Relaxed structures: InGaAlAs3

One point defect at a time was put into InGaAlAs3: As-on-Ga antisite; Al-on-In antisite; As-on-In antisite. The perfect cell has 24 atoms. Its lattice was held, and the atoms relaxed.

A neutral As-on-Ga antisite in InGaAlAs3 (P3m1), 24-atom cell, spin-polarized, relaxed in PBE (VASP):
{"group": "P3m1", "cell": {"a": 8.33, "c": 10.218}, "sites": [["Al", "1c", "2/3", "1/3", 0.5773], ["Al", "3d", 0.1677, 0.3355, 0.579], ["As", "1a", 0, 0, 0.0098], ["As", "1a", 0, 0, 0.2608], ["As", "1b", "1/3", "2/3", 0.6563], ["As", "1c", "2/3", "1/3", 0.3345], ["As", "3d", 0.1746, 0.3492, 0.3362], ["As", "3d", 0.333, 0.1665, 0.6513], ["As", "3d", 0.5, 0.0001, 0.0135], ["Ga", "3d", 0.5013, 0.0027, 0.2551], ["In", "1b", "1/3", "2/3", 0.9165], ["In", "3d", 0.3357, 0.1679, 0.9132]]}

A neutral Al-on-In antisite in InGaAlAs3 (P3m1), 24-atom cell, relaxed in PBE (VASP):
{"group": "P3m1", "cell": {"a": 8.33, "c": 10.218}, "sites": [["Al", "1a", 0, 0, 0.9173], ["Al", "1b", "1/3", "2/3", 0.5741], ["Al", "3d", 0.3304, 0.1652, 0.581], ["As", "1a", 0, 0, 0.6687], ["As", "1b", "1/3", "2/3", 0.3283], ["As", "1c", "2/3", "1/3", 0.0161], ["As", "3d", 0.0006, 0.5003, 0.6523], ["As", "3d", 0.1591, 0.3181, 0.0076], ["As", "3d", 0.3312, 0.1656, 0.3364], ["Ga", "1c", "2/3", "1/3", 0.2601], ["Ga", "3d", 0.1653, 0.3306, 0.2525], ["In", "3d", 0.0003, 0.5002, 0.9153]]}

A neutral As-on-In antisite in InGaAlAs3 (P3m1), 24-atom cell, relaxed in PBE (VASP):
{"group": "P3m1", "cell": {"a": 8.33, "c": 10.218}, "sites": [["Al", "1b", "1/3", "2/3", 0.5779], ["Al", "3d", 0.3316, 0.1658, 0.5764], ["As", "1a", 0, 0, 0.6453], ["As", "1a", 0, 0, 0.9203], ["As", "1b", "1/3", "2/3", 0.3345], ["As", "1c", "2/3", "1/3", 0.0128], ["As", "3d", 0.1643, 0.3286, 0.0164], ["As", "3d", 0.3355, 0.1677, 0.3338], ["As", "3d", 0.5001, 0.0001, 0.6515], ["Ga", "1c", "2/3", "1/3", 0.255], ["Ga", "3d", 0.1661, 0.3322, 0.2605], ["In", "3d", 0.5008, 0.0016, 0.9128]]}
